Relaxed structures: Cu2HgSiSSe3

In Cu2HgSiSSe3, a fraction x of the Se atoms was replaced by Te. Every composition used one cell of 8 atoms with 3 of these sites, and the atoms and the lattice relaxed.

Cu2HgSiSSe3 (Cm), relaxed in HSE03 (VASP):
{"group": "Cm", "cell": {"a": 8.024, "b": 8.065, "c": 6.725, "beta": 126.12}, "sites": [["Cu", "4b", 0.0025, 0.2354, 0.0004], ["Hg", "2a", 0.0003, 0.5, 0.5108], ["S", "2a", 0.4083, 0.5, 0.7625], ["Se", "2a", 0.3559, 0, 0.783], ["Se", "4b", 0.3761, 0.2801, 0.2542], ["Si", "2a", 0.0016, 0, 0.5222]]}

Cu2HgSiSSe3 (Cm), relaxed in LDA (CP2K):
{"group": "Cm", "cell": {"a": 7.893, "b": 7.917, "c": 6.587, "beta": 126.2}, "sites": [["Cu", "4b", 0.0012, 0.2358, 0.9997], ["Hg", "2a", 0.0066, 0.5, 0.5157], ["S", "2a", 0.411, 0.5, 0.7722], ["Se", "2a", 0.3616, 0, 0.7888], ["Se", "4b", 0.3706, 0.2769, 0.2453], ["Si", "2a", 0.0006, 0, 0.5208]]}

Cu2HgSiSTeSe2 (Cm), relaxed in r2SCAN (our DFT code):
{"group": "Cm", "cell": {"a": 8.184, "b": 8.171, "c": 6.76, "beta": 125.77}, "sites": [["Cu", "4b", 0.0097, 0.2227, 0.0094], ["Hg", "2a", 0.0096, 0.5, 0.5135], ["S", "2a", 0.4045, 0.5, 0.7613], ["Se", "4b", 0.3705, 0.2786, 0.2456], ["Si", "2a", 0.4845, 0.5, 0.5076], ["Te", "2a", 0.3645, 0, 0.7952]]}

Cu2HgSiSTeSe2 (Cm), relaxed in PBEsol (our DFT code):
{"group": "Cm", "cell": {"a": 8.107, "b": 8.104, "c": 6.707, "beta": 125.67}, "sites": [["Cu", "4b", 0.0107, 0.2223, 0.0098], ["Hg", "2a", 0.0097, 0.5, 0.5123], ["S", "2a", 0.4029, 0.5, 0.7648], ["Se", "4b", 0.3693, 0.2765, 0.2422], ["Si", "2a", 0.484, 0.5, 0.5081], ["Te", "2a", 0.3667, 0, 0.7984]]}

Cu2HgSiSTeSe2 (Cm), relaxed in HSE03 (VASP):
{"group": "Cm", "cell": {"a": 8.201, "b": 8.177, "c": 6.816, "beta": 125.58}, "sites": [["Cu", "4b", 0.0108, 0.2221, 0.01], ["Hg", "2a", 0.0062, 0.5, 0.5128], ["S", "2a", 0.4002, 0.5, 0.7529], ["Se", "4b", 0.374, 0.2793, 0.2503], ["Si", "2a", 0.4851, 0.5, 0.5079], ["Te", "2a", 0.3623, 0, 0.7934]]}

Cu2HgSiSTeSe2 (Cm), relaxed in HSE06 (VASP):
{"group": "Cm", "cell": {"a": 8.188, "b": 8.162, "c": 6.811, "beta": 125.55}, "sites": [["Cu", "4b", 0.0108, 0.222, 0.01], ["Hg", "2a", 0.0065, 0.5, 0.5131], ["S", "2a", 0.3998, 0.5, 0.7524], ["Se", "4b", 0.3741, 0.2791, 0.2506], ["Si", "2a", 0.4851, 0.5, 0.5078], ["Te", "2a", 0.3622, 0, 0.793]]}

Cu2HgSiSTeSe2 (Cm), relaxed in LDA (CP2K):
{"group": "Cm", "cell": {"a": 8.056, "b": 8.04, "c": 6.673, "beta": 125.53}, "sites": [["Cu", "4b", 0.0105, 0.2218, 0.0116], ["Hg", "2a", 0.0116, 0.5, 0.5098], ["S", "2a", 0.4036, 0.5, 0.7656], ["Se", "4b", 0.3684, 0.2763, 0.2423], ["Si", "2a", 0.4841, 0.5, 0.5089], ["Te", "2a", 0.3664, 0, 0.7956]]}

Cu2HgSiSTe2Se (Cm), relaxed in r2SCAN (our DFT code):
{"group": "Cm", "cell": {"a": 8.411, "b": 8.414, "c": 6.946, "beta": 127.21}, "sites": [["Cu", "4b", 0.0006, 0.2334, 0.9831], ["Hg", "2a", 0.4725, 0, 0.5039], ["S", "2a", 0.4127, 0.5, 0.7701], ["Se", "2a", 0.3626, 0, 0.7999], ["Si", "2a", 0.0153, 0, 0.5537], ["Te", "4b", 0.3796, 0.2772, 0.2469]]}

Cu2HgSiSTe2Se (Cm), relaxed in PBEsol (our DFT code):
{"group": "Cm", "cell": {"a": 8.26, "b": 8.316, "c": 6.885, "beta": 126.53}, "sites": [["Cu", "4b", 0.4942, 0.2648, 0.9799], ["Hg", "2a", 0.0001, 0.5, 0.5197], ["S", "2a", 0.4117, 0.5, 0.7756], ["Se", "2a", 0.3642, 0, 0.7967], ["Si", "2a", 0.0123, 0, 0.5478], ["Te", "4b", 0.3733, 0.2742, 0.244]]}

Cu2HgSiSTe2Se (Cm), relaxed in HSE06 (VASP):
{"group": "Cm", "cell": {"a": 8.48, "b": 8.43, "c": 6.981, "beta": 127.23}, "sites": [["Cu", "4b", 0.4955, 0.2665, 0.015], ["Hg", "2a", 0.0462, 0.5, 0.507], ["S", "2a", 0.0861, 0, 0.2342], ["Se", "2a", 0.1397, 0.5, 0.2019], ["Si", "2a", 0.4826, 0.5, 0.4438], ["Te", "4b", 0.1155, 0.2216, 0.7478]]}

Cu2HgSiSTe2Se (Cm), relaxed in LDA (CP2K):
{"group": "Cm", "cell": {"a": 8.187, "b": 8.256, "c": 6.854, "beta": 126.23}, "sites": [["Cu", "4b", 0.4914, 0.2642, 0.9774], ["Hg", "2a", 0.0087, 0.5, 0.5277], ["S", "2a", 0.4129, 0.5, 0.7763], ["Se", "2a", 0.3635, 0, 0.7941], ["Si", "2a", 0.0112, 0, 0.5451], ["Te", "4b", 0.3722, 0.2728, 0.2448]]}

Cu2HgSiSTe3 (Cm), relaxed in HSE03 (VASP):
{"group": "Cm", "cell": {"a": 8.487, "b": 8.543, "c": 7.082, "beta": 125.77}, "sites": [["Cu", "4b", 0.0057, 0.2225, 0.9914], ["Hg", "2a", 0.4904, 0, 0.5063], ["S", "2a", 0.4025, 0.5, 0.7605], ["Si", "2a", 0.4966, 0.5, 0.5378], ["Te", "2a", 0.3663, 0, 0.8012], ["Te", "4b", 0.3781, 0.2761, 0.2495]]}
